Relaxed structures: CrMnSb2

In CrMnSb2, every Sb atom was replaced by P or Bi. Each began in the structure of CrMnSb2, and the atoms and the lattice relaxed within its symmetry.

CrMnSb2 (P-3m1), spin-polarized, relaxed in PBE (VASP):
{"group": "P-3m1", "cell": {"a": 4.049, "c": 5.672}, "sites": [["Cr", "1a", 0, 0, 0], ["Mn", "1b", 0, 0, 0.5], ["Sb", "2d", "1/3", "2/3", 0.7496]]}

CrMnBi2 (P-3m1), held on the lattice of CrMnSb2, spin-polarized, relaxed in PBE (VASP):
{"group": "P-3m1", "cell": {"a": 4.048, "c": 5.673}, "sites": [["Bi", "2d", "1/3", "2/3", 0.7493], ["Cr", "1a", 0, 0, 0], ["Mn", "1b", 0, 0, 0.5]]}
